Relaxed structures: Co3NiSi8

In Co3NiSi8 at 4 GPa, every Ni atom was replaced by Ti, Ru or Pt. Each began in the structure of Co3NiSi8, and the atoms and the lattice relaxed at 4 GPa within its symmetry.

Co3TiSi8 (Cmmm), at 4 GPa, relaxed in PBE (VASP):
{"group": "Cmmm", "cell": {"a": 7.053, "b": 12.571, "c": 3.674}, "sites": [["Co", "2a", 0, 0, 0], ["Co", "4f", 0.25, 0.25, 0.5], ["Si", "4j", 0, 0.1246, 0.5], ["Si", "4j", 0, 0.3616, 0.5], ["Si", "8p", 0.2411, 0.1413, 0], ["Ti", "2b", 0, 0.5, 0]]}

Co3RuSi8 (Cmmm), at 4 GPa, relaxed in PBE (VASP):
{"group": "Cmmm", "cell": {"a": 7.593, "b": 10.988, "c": 3.772}, "sites": [["Co", "2a", 0, 0, 0], ["Co", "4f", 0.25, 0.25, 0.5], ["Ru", "2b", 0, 0.5, 0], ["Si", "4j", 0, 0.125, 0.5], ["Si", "4j", 0, 0.3633, 0.5], ["Si", "8p", 0.241, 0.1296, 0]]}

Co3PtSi8 (Cmmm), at 4 GPa, relaxed in PBE (VASP):
{"group": "Cmmm", "cell": {"a": 7.635, "b": 11.012, "c": 3.796}, "sites": [["Co", "2a", 0, 0, 0], ["Co", "4f", 0.25, 0.25, 0.5], ["Pt", "2b", 0, 0.5, 0], ["Si", "4j", 0, 0.1228, 0.5], ["Si", "4j", 0, 0.359, 0.5], ["Si", "8p", 0.2363, 0.1309, 0]]}
